Relaxed structures: Ge4Si

In Ge4Si, one Si atom in 6 was replaced by P, Mn or Bi. All runs used one cell of 30 atoms, in which the atoms and the lattice relaxed.

Ge4Si (I-4m2), relaxed in r2SCAN:
{"group": "I-4m2", "cell": {"a": 3.975, "c": 28.114}, "sites": [["Ge", "2b", 0, 0, 0.5], ["Ge", "2c", 0, 0.5, 0.25], ["Ge", "4e", 0, 0, 0.1015], ["Ge", "4f", 0, 0.5, 0.0508], ["Ge", "4f", 0, 0.5, 0.6525], ["Si", "4e", 0, 0, 0.2989]]}

Ge4Si (I-4m2), relaxed in PBEsol:
{"group": "I-4m2", "cell": {"a": 3.973, "c": 28.1}, "sites": [["Ge", "2a", 0, 0, 0], ["Ge", "2d", 0, 0.5, 0.75], ["Ge", "4e", 0, 0, 0.3984], ["Ge", "4f", 0, 0.5, 0.1526], ["Ge", "4f", 0, 0.5, 0.5508], ["Si", "4e", 0, 0, 0.2012]]}

P substituting for Si in Ge4Si (I-4m2), 1 in 6, relaxed in r2SCAN:
30
Lattice="3.9902 3.9879 0 7.9694 -3.9769 0 -1.9951 -1.9939 -14.0125" pbc="T T T"
Ge 3.984 -3.984 -14.011
Ge 7.968 -3.973 -14.011
Ge 0.002 -1.988 -12.589
Ge 3.98 -1.992 -12.589
Ge 7.971 -1.985 -12.576
Ge 1.991 -1.99 -11.154
Ge 5.966 -1.996 -11.161
Ge 2.007 2.003 -11.161
Ge 5.976 -3.979 -9.733
Ge 1.981 0.007 -9.736
Ge 5.992 0 -9.736
Si 7.968 -3.976 -8.373
P 3.987 0.004 -8.37
Si 7.974 0.007 -8.373
Ge 3.99 -2.004 -7
Ge 7.971 -1.985 -7.005
Ge 3.983 2.011 -7
Si 1.991 -1.99 -5.649
Si 5.987 -1.973 -5.643
Si 1.986 1.981 -5.643
Ge 1.988 -0.003 -4.278
Ge 5.986 0.011 -4.278
Ge 9.966 0.009 -4.294
Ge 7.964 -3.976 -2.852
Ge 7.978 0.006 -2.852
Ge 3.987 0.004 -2.849
Ge 3.988 -1.992 -1.426
Ge 7.971 -1.985 -1.425
Ge 3.985 1.999 -1.426
Ge 5.982 1.998 -0.002

P substituting for Si in Ge4Si (I-4m2), 1 in 6, relaxed in PBEsol:
30
Lattice="3.9869 3.9866 0 7.9625 -3.9753 0 -1.9935 -1.9933 -14.0111" pbc="T T T"
Ge 3.981 -3.984 -14.009
Ge 7.961 -3.97 -14.009
Ge 0.004 -1.986 -12.588
Ge 3.975 -1.993 -12.588
Ge 7.964 -1.984 -12.57
Ge 1.99 -1.99 -11.15
Ge 5.957 -1.995 -11.158
Ge 2.009 2.003 -11.158
Ge 5.971 -3.977 -9.731
Ge 1.985 0.008 -9.73
Ge 5.981 0 -9.73
Si 7.962 -3.974 -8.368
P 3.983 0.004 -8.366
Si 7.967 0.006 -8.368
Ge 3.987 -1.998 -7.001
Ge 7.964 -1.984 -7.002
Ge 3.979 2.005 -7.001
Si 1.99 -1.99 -5.65
Si 5.982 -1.97 -5.643
Si 1.984 1.978 -5.643
Ge 1.985 -0.004 -4.28
Ge 5.982 0.012 -4.28
Ge 9.958 0.009 -4.299
Ge 7.956 -3.973 -2.854
Ge 3.983 0.004 -2.851
Ge 7.973 0.005 -2.854
Ge 3.986 -1.992 -1.428
Ge 7.964 -1.984 -1.426
Ge 3.98 2 -1.428
Ge 5.977 1.997 -0.003

Mn substituting for Si in Ge4Si (I-4m2), 1 in 6, spin-polarized, relaxed in r2SCAN:
30
Lattice="3.9854 3.9822 0 8.0124 -4.0239 0 -1.9927 -1.9911 -14.0036" pbc="T T T"
Ge 3.999 -0.014 -13.999
Ge 0.007 -2.004 -12.57
Ge 4.006 -2.006 -12.57
Ge 8.005 -2.026 -12.603
Ge 6.019 -2.018 -11.164
Ge 9.992 -2.034 -11.164
Ge 2.007 -2.005 -11.127
Ge 6.013 -4.017 -9.742
Ge 1.936 0.015 -9.718
Ge 6.063 -0.043 -9.718
Si 7.982 -3.997 -8.371
Si 8.029 -0.054 -8.371
Mn 3.999 -0.014 -8.371
Ge 4.027 -2.076 -7.006
Ge 8.005 -2.026 -6.993
Ge 3.972 2.048 -7.006
Si 2.007 -2.005 -5.663
Si 6.005 -2.03 -5.631
Si 10.006 -2.022 -5.631
Ge 2.007 -0.008 -4.283
Ge 5.992 -0.02 -4.283
Ge 9.998 -0.035 -4.254
Ge 0.009 -0.005 -2.845
Ge 3.999 -0.014 -2.849
Ge 7.99 -0.023 -2.845
Ge 4.002 -2.008 -1.423
Ge 8.005 -2.026 -1.425
Ge 3.996 1.98 -1.423
Ge 6.002 -2.01 -0.002
Ge 1.997 1.982 -0.002

Mn substituting for Si in Ge4Si (I-4m2), 1 in 6, spin-polarized, relaxed in PBEsol:
30
Lattice="3.9792 3.9756 0 7.9993 -4.0165 0 -1.9896 -1.9878 -13.9543" pbc="T T T"
Ge 4.005 -3.994 -13.951
Ge 0.002 -0.008 -13.951
Ge 3.993 -0.014 -13.945
Ge 0.014 -1.998 -12.515
Ge 3.993 -2.005 -12.515
Ge 7.992 -2.022 -12.546
Ge 2.003 -2.001 -11.062
Ge 6.002 -2.006 -11.114
Ge 1.984 1.979 -11.114
Ge 6.003 -4.01 -9.709
Ge 1.97 0.017 -9.64
Ge 6.016 -0.044 -9.64
Si 7.969 -3.99 -8.339
Si 8.016 -0.053 -8.339
Mn 3.993 -0.014 -8.339
Ge 4.02 -2.034 -7.019
Ge 7.992 -2.022 -6.965
Ge 3.965 2.007 -7.019
Si 2.003 -2.001 -5.667
Si 5.989 -2.018 -5.622
Si 1.997 1.991 -5.622
Ge 2 -0.014 -4.279
Ge 5.985 -0.013 -4.279
Ge 9.982 -0.034 -4.256
Ge 0.007 -0.004 -2.844
Ge 3.993 -0.014 -2.846
Ge 7.979 -0.024 -2.844
Ge 3.997 -2.007 -1.419
Ge 7.992 -2.022 -1.422
Ge 3.988 1.979 -1.419

Bi substituting for Si in Ge4Si (I-4m2), 1 in 6, relaxed in r2SCAN:
30
Lattice="4.0218 4.0225 0 8.0399 -4.0187 0 -2.0109 -2.0113 -14.1721" pbc="T T T"
Ge -0.021 -2.027 -12.773
Ge 4.04 -1.993 -12.773
Ge 8.041 -2.008 -12.794
Ge 2.01 -2.01 -11.394
Ge 6.057 -2.048 -11.343
Ge 10.024 -1.968 -11.343
Ge 1.788 0 -10.017
Ge 6.253 0.002 -10.017
Ge 6.03 -4.019 -9.841
Si 8.006 -3.985 -8.465
Bi 4.021 0.001 -8.464
Si 8.075 -0.032 -8.465
Ge 8.041 -2.008 -7.082
Ge 4.019 -2.236 -6.907
Ge 4.022 2.238 -6.907
Si 2.01 -2.01 -5.603
Si 6.063 -2.035 -5.65
Si 10.018 -1.981 -5.65
Ge 2.026 0.019 -4.291
Ge 6.016 -0.016 -4.291
Ge 10.051 0.003 -4.269
Ge 0.011 -0.009 -2.857
Ge 4.021 0.001 -2.858
Ge 8.03 0.011 -2.857
Ge 4.011 -2 -1.444
Ge 8.041 -2.008 -1.443
Ge 4.03 2.002 -1.444
Ge 6.021 -1.998 -0.027
Ge 2.02 2 -0.027
Ge 6.031 2.013 -0.029

Bi substituting for Si in Ge4Si (I-4m2), 1 in 6, relaxed in PBEsol:
30
Lattice="4.0191 4.0195 0 8.0339 -4.0153 0 -2.0095 -2.0098 -14.1634" pbc="T T T"
Ge -0.023 -2.025 -12.764
Ge 4.039 -1.992 -12.764
Ge 8.035 -2.006 -12.785
Ge 2.008 -2.008 -11.388
Ge 6.052 -2.05 -11.334
Ge 10.017 -1.962 -11.334
Ge 1.787 0.001 -10.01
Ge 6.248 0.002 -10.01
Ge 6.025 -4.016 -9.83
Si 8.001 -3.982 -8.458
Bi 4.018 0.001 -8.455
Si 8.069 -0.031 -8.458
Ge 8.035 -2.006 -7.078
Ge 4.017 -2.233 -6.899
Ge 4.018 2.236 -6.899
Si 2.008 -2.008 -5.599
Si 6.063 -2.032 -5.648
Si 10.006 -1.981 -5.648
Ge 2.023 0.02 -4.292
Ge 6.012 -0.017 -4.292
Ge 10.044 0.004 -4.27
Ge 0.011 -0.009 -2.858
Ge 4.018 0.001 -2.859
Ge 8.024 0.012 -2.858
Ge 4.008 -1.998 -1.444
Ge 8.035 -2.006 -1.444
Ge 4.028 2 -1.444
Ge 6.017 -1.995 -0.027
Ge 2.018 1.998 -0.027
Ge 6.027 2.011 -0.029
